Ni4AgCuBi2 (Pm)

This crystal was derived from Ni4AgCuSn2 (Pm; itself made from Ni3Sn by substitution) by replacing Sn by Bi.

We optimised the atoms and lattice with plane-wave PBEsol, keeping the symmetry. We then ran r2SCAN on the result. For comparison we relaxed it with the machine-learned potential PET-OMat-S.

Computing times, on virtual CPUs of a shared Intel Xeon (Granite Rapids) server
Method | k-points | One run
PBEsol | 8×9×8 | 97 s on 6 CPUs
r2SCAN | 8×9×8 | 7 min on 2 CPUs
PET-OMat-S | n/a | under 1 s on 1 CPU
One run is the wall time to compute the 8-atom cell from scratch, at fixed geometry with those k-points, plus any analysis of its bands, orbitals and charges, which differs between methods.

An atom moved by 1.0 Å as the cell relaxed, so its bonds may not be those that it was built with. The cell's proportions changed by 43% as it relaxed. The density of states is a broadened average over interpolated bands, and can be 20% or more from the value at the Fermi level itself. The properties listed below are for a state with no moment on Ni.

The crystal is monoclinic (Pm). Its primitive cell in POSCAR format:
Ni4AgCuBi2
1.0
2.7722 0 -5.9252
0 -3.8506 0
-5.4183 0 -0.1295
Ni Cu Ag Bi
4 1 1 2
Direct
0.7861 0.5 0.1177
0.8359 0 0.8569
0.9289 0.5 0.6272
0.2105 0 0.8888
0.1482 0.5 0.1026
0.0772 0 0.3692
0.4036 0.5 0.718
0.6098 0 0.3196

At 0 K, PET-OMat-S finds no imaginary vibration in a supercell of 64 atoms. In PBEsol it is unstable against its elements.

Property | PBEsol | PET-OMat-S | r2SCAN
Formation energy (eV/atom) | 0.172 | 0.183 | n/a
Volume per atom (Å³) | 15.63 | 16.38 | n/a
Bulk modulus (GPa) | n/a | 86 | n/a
Density of states at E_F (states/eV per atom) | 0.75 | n/a | 0.69

It has no band gap in PBEsol, and the states at the Fermi level are mainly Ni d.